Relaxed structures: Cd6HgSe3Te4

In Cd6HgSe3Te4, every Cd atom was replaced by Mg, Zn or Pb. Each began in the structure of Cd6HgSe3Te4, and the atoms and the lattice relaxed within its symmetry.

Cd6HgSe3Te4 (R3m), relaxed in r2SCAN:
{"group": "R3m", "cell": {"a": 4.514, "c": 77.281}, "sites": [["Cd", "3a", 0, 0, 0.1445], ["Cd", "3a", 0, 0, 0.4278], ["Cd", "3a", 0, 0, 0.5723], ["Cd", "3a", 0, 0, 0.711], ["Cd", "3a", 0, 0, 0.8554], ["Cd", "3a", 0, 0, 0.9999], ["Hg", "3a", 0, 0, 0.289], ["Se", "3a", 0, 0, 0.0345], ["Se", "3a", 0, 0, 0.1788], ["Se", "3a", 0, 0, 0.3236], ["Te", "3a", 0, 0, 0.4644], ["Te", "3a", 0, 0, 0.6088], ["Te", "3a", 0, 0, 0.7478], ["Te", "3a", 0, 0, 0.8922]]}

Cd6HgSe3Te4 (R3m), relaxed in HISS:
{"group": "R3m", "cell": {"a": 4.49, "c": 76.951}, "sites": [["Cd", "3a", 0, 0, 0.0001], ["Cd", "3a", 0, 0, 0.1445], ["Cd", "3a", 0, 0, 0.289], ["Cd", "3a", 0, 0, 0.4277], ["Cd", "3a", 0, 0, 0.5722], ["Cd", "3a", 0, 0, 0.8555], ["Hg", "3a", 0, 0, 0.7112], ["Se", "3a", 0, 0, 0.6766], ["Se", "3a", 0, 0, 0.8211], ["Se", "3a", 0, 0, 0.9656], ["Te", "3a", 0, 0, 0.1077], ["Te", "3a", 0, 0, 0.2522], ["Te", "3a", 0, 0, 0.3911], ["Te", "3a", 0, 0, 0.5356]]}

Mg6HgSe3Te4 (R3m), relaxed in PBEsol:
{"group": "R3m", "cell": {"a": 4.414, "c": 75.611}, "sites": [["Hg", "3a", 0, 0, 0.7101], ["Mg", "3a", 0, 0, 0.1453], ["Mg", "3a", 0, 0, 0.2896], ["Mg", "3a", 0, 0, 0.4282], ["Mg", "3a", 0, 0, 0.5724], ["Mg", "3a", 0, 0, 0.8552], ["Mg", "3a", 0, 0, 0.9996], ["Se", "3a", 0, 0, 0.6751], ["Se", "3a", 0, 0, 0.8212], ["Se", "3a", 0, 0, 0.9655], ["Te", "3a", 0, 0, 0.1084], ["Te", "3a", 0, 0, 0.2527], ["Te", "3a", 0, 0, 0.3912], ["Te", "3a", 0, 0, 0.5356]]}

Mg6HgSe3Te4 (R3m), relaxed in HISS:
{"group": "R3m", "cell": {"a": 4.419, "c": 75.782}, "sites": [["Hg", "3a", 0, 0, 0.7103], ["Mg", "3a", 0, 0, 0.1452], ["Mg", "3a", 0, 0, 0.2894], ["Mg", "3a", 0, 0, 0.4282], ["Mg", "3a", 0, 0, 0.5724], ["Mg", "3a", 0, 0, 0.8553], ["Mg", "3a", 0, 0, 0.9996], ["Se", "3a", 0, 0, 0.6753], ["Se", "3a", 0, 0, 0.8213], ["Se", "3a", 0, 0, 0.9656], ["Te", "3a", 0, 0, 0.1083], ["Te", "3a", 0, 0, 0.2525], ["Te", "3a", 0, 0, 0.3913], ["Te", "3a", 0, 0, 0.5355]]}

Zn6HgSe3Te4 (R3m), relaxed in PBEsol:
{"group": "R3m", "cell": {"a": 4.201, "c": 72.462}, "sites": [["Hg", "3a", 0, 0, 0.2902], ["Se", "3a", 0, 0, 0.0362], ["Se", "3a", 0, 0, 0.1776], ["Se", "3a", 0, 0, 0.3262], ["Te", "3a", 0, 0, 0.4644], ["Te", "3a", 0, 0, 0.6057], ["Te", "3a", 0, 0, 0.7488], ["Te", "3a", 0, 0, 0.8902], ["Zn", "3a", 0, 0, 0.0024], ["Zn", "3a", 0, 0, 0.1439], ["Zn", "3a", 0, 0, 0.4283], ["Zn", "3a", 0, 0, 0.5697], ["Zn", "3a", 0, 0, 0.7126], ["Zn", "3a", 0, 0, 0.8539]]}

Zn6HgSe3Te4 (R3m), relaxed in HISS:
{"group": "R3m", "cell": {"a": 4.227, "c": 72.795}, "sites": [["Hg", "3a", 0, 0, 0.2899], ["Se", "3a", 0, 0, 0.036], ["Se", "3a", 0, 0, 0.1777], ["Se", "3a", 0, 0, 0.3258], ["Te", "3a", 0, 0, 0.4644], ["Te", "3a", 0, 0, 0.606], ["Te", "3a", 0, 0, 0.7488], ["Te", "3a", 0, 0, 0.8905], ["Zn", "3a", 0, 0, 0.0022], ["Zn", "3a", 0, 0, 0.144], ["Zn", "3a", 0, 0, 0.4283], ["Zn", "3a", 0, 0, 0.5699], ["Zn", "3a", 0, 0, 0.7125], ["Zn", "3a", 0, 0, 0.8542]]}

Zn6HgSe3Te4 (R3m), relaxed in HSE06:
{"group": "R3m", "cell": {"a": 4.254, "c": 73.247}, "sites": [["Hg", "3a", 0, 0, 0.2898], ["Se", "3a", 0, 0, 0.036], ["Se", "3a", 0, 0, 0.1777], ["Se", "3a", 0, 0, 0.3259], ["Te", "3a", 0, 0, 0.4644], ["Te", "3a", 0, 0, 0.606], ["Te", "3a", 0, 0, 0.7488], ["Te", "3a", 0, 0, 0.8905], ["Zn", "3a", 0, 0, 0.0022], ["Zn", "3a", 0, 0, 0.144], ["Zn", "3a", 0, 0, 0.4283], ["Zn", "3a", 0, 0, 0.5699], ["Zn", "3a", 0, 0, 0.7125], ["Zn", "3a", 0, 0, 0.8542]]}

Pb6HgSe3Te4 (R3m), unstable to distortion according to a learned potential, relaxed in PBEsol:
{"group": "R3m", "cell": {"a": 4.454, "c": 97.447}, "sites": [["Hg", "3a", 0, 0, 0.2893], ["Pb", "3a", 0, 0, 0.1463], ["Pb", "3a", 0, 0, 0.4282], ["Pb", "3a", 0, 0, 0.5772], ["Pb", "3a", 0, 0, 0.7104], ["Pb", "3a", 0, 0, 0.8594], ["Pb", "3a", 0, 0, 0.9975], ["Se", "3a", 0, 0, 0.0302], ["Se", "3a", 0, 0, 0.1793], ["Se", "3a", 0, 0, 0.3177], ["Te", "3a", 0, 0, 0.463], ["Te", "3a", 0, 0, 0.6125], ["Te", "3a", 0, 0, 0.745], ["Te", "3a", 0, 0, 0.8939]]}

Pb6HgSe3Te4 (R3m), unstable to distortion according to a learned potential, relaxed in HISS:
{"group": "R3m", "cell": {"a": 4.441, "c": 101.262}, "sites": [["Hg", "3a", 0, 0, 0.7108], ["Pb", "3a", 0, 0, 0.0032], ["Pb", "3a", 0, 0, 0.1406], ["Pb", "3a", 0, 0, 0.2901], ["Pb", "3a", 0, 0, 0.4228], ["Pb", "3a", 0, 0, 0.5723], ["Pb", "3a", 0, 0, 0.8541], ["Se", "3a", 0, 0, 0.6826], ["Se", "3a", 0, 0, 0.8202], ["Se", "3a", 0, 0, 0.9697], ["Te", "3a", 0, 0, 0.1055], ["Te", "3a", 0, 0, 0.2548], ["Te", "3a", 0, 0, 0.3867], ["Te", "3a", 0, 0, 0.5367]]}

Pb6HgSe3Te4 (R3m), unstable to distortion according to a learned potential, relaxed in HSE06:
{"group": "R3m", "cell": {"a": 4.491, "c": 100.391}, "sites": [["Hg", "3a", 0, 0, 0.7108], ["Pb", "3a", 0, 0, 0.003], ["Pb", "3a", 0, 0, 0.1407], ["Pb", "3a", 0, 0, 0.29], ["Pb", "3a", 0, 0, 0.4229], ["Pb", "3a", 0, 0, 0.5722], ["Pb", "3a", 0, 0, 0.854], ["Se", "3a", 0, 0, 0.6824], ["Se", "3a", 0, 0, 0.8203], ["Se", "3a", 0, 0, 0.9696], ["Te", "3a", 0, 0, 0.1056], ["Te", "3a", 0, 0, 0.2548], ["Te", "3a", 0, 0, 0.3869], ["Te", "3a", 0, 0, 0.5367]]}

Zn6HgSe3Te4 (R3m), held on the lattice of Cd6HgSe3Te4, relaxed in r2SCAN:
{"group": "R3m", "cell": {"a": 4.514, "c": 77.28}, "sites": [["Hg", "3a", 0, 0, 0.2892], ["Se", "3a", 0, 0, 0.0358], ["Se", "3a", 0, 0, 0.1772], ["Se", "3a", 0, 0, 0.3255], ["Te", "3a", 0, 0, 0.4646], ["Te", "3a", 0, 0, 0.6061], ["Te", "3a", 0, 0, 0.7491], ["Te", "3a", 0, 0, 0.8906], ["Zn", "3a", 0, 0, 0.0026], ["Zn", "3a", 0, 0, 0.1439], ["Zn", "3a", 0, 0, 0.4283], ["Zn", "3a", 0, 0, 0.5698], ["Zn", "3a", 0, 0, 0.7129], ["Zn", "3a", 0, 0, 0.8544]]}

Zn6HgSe3Te4 (R3m), held on the lattice of Cd6HgSe3Te4, relaxed in PBEsol:
{"group": "R3m", "cell": {"a": 4.472, "c": 76.548}, "sites": [["Hg", "3a", 0, 0, 0.7107], ["Se", "3a", 0, 0, 0.6747], ["Se", "3a", 0, 0, 0.8227], ["Se", "3a", 0, 0, 0.9642], ["Te", "3a", 0, 0, 0.1092], ["Te", "3a", 0, 0, 0.2509], ["Te", "3a", 0, 0, 0.3937], ["Te", "3a", 0, 0, 0.5354], ["Zn", "3a", 0, 0, 0.1457], ["Zn", "3a", 0, 0, 0.2872], ["Zn", "3a", 0, 0, 0.4301], ["Zn", "3a", 0, 0, 0.5717], ["Zn", "3a", 0, 0, 0.8561], ["Zn", "3a", 0, 0, 0.9975]]}

Zn6HgSe3Te4 (R3m), held on the lattice of Cd6HgSe3Te4, relaxed in HISS:
{"group": "R3m", "cell": {"a": 4.49, "c": 76.95}, "sites": [["Hg", "3a", 0, 0, 0.2889], ["Se", "3a", 0, 0, 0.0355], ["Se", "3a", 0, 0, 0.1775], ["Se", "3a", 0, 0, 0.325], ["Te", "3a", 0, 0, 0.4646], ["Te", "3a", 0, 0, 0.6066], ["Te", "3a", 0, 0, 0.7489], ["Te", "3a", 0, 0, 0.891], ["Zn", "3a", 0, 0, 0.0022], ["Zn", "3a", 0, 0, 0.144], ["Zn", "3a", 0, 0, 0.4282], ["Zn", "3a", 0, 0, 0.5702], ["Zn", "3a", 0, 0, 0.7127], ["Zn", "3a", 0, 0, 0.8547]]}

Zn6HgSe3Te4 (R3m), held on the lattice of Cd6HgSe3Te4, relaxed in HSE06:
{"group": "R3m", "cell": {"a": 4.517, "c": 77.41}, "sites": [["Hg", "3a", 0, 0, 0.7112], ["Se", "3a", 0, 0, 0.675], ["Se", "3a", 0, 0, 0.8225], ["Se", "3a", 0, 0, 0.9644], ["Te", "3a", 0, 0, 0.1091], ["Te", "3a", 0, 0, 0.251], ["Te", "3a", 0, 0, 0.3935], ["Te", "3a", 0, 0, 0.5354], ["Zn", "3a", 0, 0, 0.1453], ["Zn", "3a", 0, 0, 0.2873], ["Zn", "3a", 0, 0, 0.4298], ["Zn", "3a", 0, 0, 0.5717], ["Zn", "3a", 0, 0, 0.856], ["Zn", "3a", 0, 0, 0.9978]]}
